Relaxed structures: Cd6S3SeTe2

In Cd6S3SeTe2, one Te atom in 6 (site 1 of 2) was replaced by P or I. All runs used one cell of 36 atoms, in which the atoms and the lattice relaxed.

P substituting for Te (site 1 of 2) in Cd6S3SeTe2 (P3m1), 1 in 6, spin-polarized, relaxed in PBE (GPAW):
{"group": "P31m", "cell": {"a": 7.5, "c": 21.472}, "sites": [["Cd", "1a", 0, 0, 0.3286], ["Cd", "1a", 0, 0, 0.6664], ["Cd", "1a", 0, 0, 0.9859], ["Cd", "2b", "1/3", "2/3", 0.3322], ["Cd", "2b", "1/3", "2/3", 0.6782], ["Cd", "2b", "1/3", "2/3", 0.984], ["Cd", "3c", 0, 0.6651, 0.1767], ["Cd", "3c", 0, 0.6688, 0.8301], ["Cd", "3c", 0, 0.6991, 0.4985], ["P", "1a", 0, 0, 0.548], ["S", "1a", 0, 0, 0.2087], ["S", "1a", 0, 0, 0.8681], ["S", "2b", "1/3", "2/3", 0.2112], ["S", "2b", "1/3", "2/3", 0.8663], ["S", "3c", 0, 0.6696, 0.7117], ["Se", "3c", 0, 0.669, 0.373], ["Te", "2b", "1/3", "2/3", 0.5455], ["Te", "3c", 0, 0.6652, 0.0426]]}

I substituting for Te (site 1 of 2) in Cd6S3SeTe2 (P3m1), 1 in 6, relaxed in PBE (GPAW):
{"group": "P31m", "cell": {"a": 7.604, "c": 21.612}, "sites": [["Cd", "1a", 0, 0, 0.3252], ["Cd", "1a", 0, 0, 0.6994], ["Cd", "1a", 0, 0, 0.9856], ["Cd", "2b", "1/3", "2/3", 0.3242], ["Cd", "2b", "1/3", "2/3", 0.6866], ["Cd", "2b", "1/3", "2/3", 0.9871], ["Cd", "3c", 0, 0.6425, 0.4882], ["Cd", "3c", 0, 0.6643, 0.8372], ["Cd", "3c", 0, 0.6672, 0.1725], ["I", "1a", 0, 0, 0.5474], ["S", "1a", 0, 0, 0.2071], ["S", "1a", 0, 0, 0.8665], ["S", "2b", "1/3", "2/3", 0.2063], ["S", "2b", "1/3", "2/3", 0.8683], ["S", "3c", 0, 0.6653, 0.7156], ["Se", "3c", 0, 0.6666, 0.3671], ["Te", "2b", "1/3", "2/3", 0.55], ["Te", "3c", 0, 0.6677, 0.0401]]}
